Trigonal In4B2As5Sb from first principles

This crystal was built from Ga4B2As5Sb (P3m1; itself made from GaAs by substitution) by replacing Ga by In.

r2SCAN: meta-GGA DFT (VASP), gave the structure
PBEsol: plane-wave DFT (VASP), relaxed for itself

Computing times, on virtual CPUs of a shared Intel Xeon server
Method | k-points | One run
r2SCAN (VASP) | 7×7×1 | not given
r2SCAN (GPAW) | 7×7×1 | 8.2 min on 6 CPUs
PBEsol (VASP) | 7×7×1 | not given
rSCAN (GPAW) | 7×7×1 | 2.3 min on 4 CPUs
One run is the wall time to compute the 12-atom cell from scratch, at fixed geometry with those k-points, plus any analysis of its bands, orbitals and charges, which differs between methods.

The hardness isn't simulated, but is estimated as 0.151 times the shear modulus, by Teter's empirical rule. In tests on known covalent crystals, that was typically within 20% of the measured hardness, and at times 50% off. It leaves out the hardening of real samples by alloying, dopants and other defects.

data_In4B2As5Sb
_symmetry_space_group_name_H-M 'P3m1'
_symmetry_Int_Tables_number 156
_cell_length_a 4.082
_cell_length_b 4.082
_cell_length_c 20.395
_cell_angle_alpha 90
_cell_angle_beta 90
_cell_angle_gamma 120
loop_
_atom_site_label
_atom_site_fract_x
_atom_site_fract_y
_atom_site_fract_z
B1 0 0 0.0185
B2 0.3333 0.6667 0.1494
In1 0.6667 0.3333 0.3008
In2 0 0 0.5035
In3 0.3333 0.6667 0.6815
In4 0.6667 0.3333 0.8603
As1 0 0 0.1189
As2 0.3333 0.6667 0.2504
As3 0 0 0.6304
As4 0.3333 0.6667 0.8091
As5 0.6667 0.3333 0.9893
Sb1 0.6667 0.3333 0.4378

Formation energy (eV/atom): r2SCAN gives 0.097, PBEsol gives 0.231
Volume per atom (Å³): r2SCAN gives 24.53, PBEsol gives 24.11
Bulk modulus (GPa): r2SCAN gives 63, PBEsol gives 61
Vickers hardness estimate (GPa): r2SCAN gives 3.9, PBEsol gives 3.2

It has no band gap in r2SCAN. The hybrid HSE06 in the program VASP has no result, as it failed a test of convergence. The hybrid HSE03 in the program VASP has no result, as it failed a test of convergence.

At 0 K, PBEsol finds no imaginary vibration at the zone centre, though the machine-learned potential SevenNet-0 finds a vibration that is very soft or unstable. In r2SCAN it is unstable against its elements.